Zr3TaC2N2 (R-3m)

The starting structure is a calculated one, made by putting other elements into a structure from the Materials Project or the Crystallography Open Database and relaxing it with the learned potential PET-OMat.

VASP relaxed the cell in r2SCAN, with PBE PAW potentials (C, N, Zr_sv, Ta_pv), a 520 eV cutoff, Gaussian smearing of 0.1 eV. A copy was also relaxed with PBEsol (VASP) and the machine-learned potential PET-OMat-S.

Computing times, on virtual CPUs of a shared AMD EPYC server
Method | k-points | One run
r2SCAN (VASP) | 14×14×14 | 3.9 min on 8 CPUs
PBEsol (VASP) | 14×14×14 | 3.3 min on 6 CPUs
mTASK (VASP) | 14×14×14 | 6.6 min on 4 CPUs
TPSS (VASP) | 14×14×14 | 8.6 min on 6 CPUs
PET-OMat-S | n/a | under 1 s on 1 CPU
One run is the wall time to compute the 8-atom cell from scratch, at fixed geometry with those k-points, plus any analysis of its bands, orbitals and charges, which differs between methods.

The formation energy's elemental references include diamond-cubic C. The density of states is a broadened average over interpolated bands, and can be 20% or more from the value at the Fermi level itself. The k-mesh alone can make changes of about 3% in the density of states, so its trend here is hardly resolved.

Property | Method and value
Formation energy (eV/atom) | r2SCAN gives −1.486, PBEsol gives −1.422, PET-OMat-S gives −1.342
Volume per atom (Å³) | r2SCAN gives 12.06, PBEsol gives 11.80, PET-OMat-S gives 12.10
Bulk modulus (GPa) | PET-OMat-S gives 248
Density of states at E_F (states/eV per atom) | r2SCAN gives 0.29, PBEsol gives 0.29

It has no band gap in r2SCAN.

At 0 K, PET-OMat-S finds no imaginary vibration in a supercell of 32 atoms.

The crystal is trigonal (R-3m). Its primitive cell in extended XYZ format, in Å:
8
Lattice="3.2422 0 0 1.6211 2.8078 0 -1.6211 -0.9359 10.5954" pbc="T T T"
C 0 0 4.038
C 3.242 1.872 6.557
N 1.621 0.936 1.312
N 1.621 0.936 9.283
Zr 0 0 0
Zr 0 0 7.892
Zr 3.242 1.872 2.704
Ta 1.621 0.936 5.298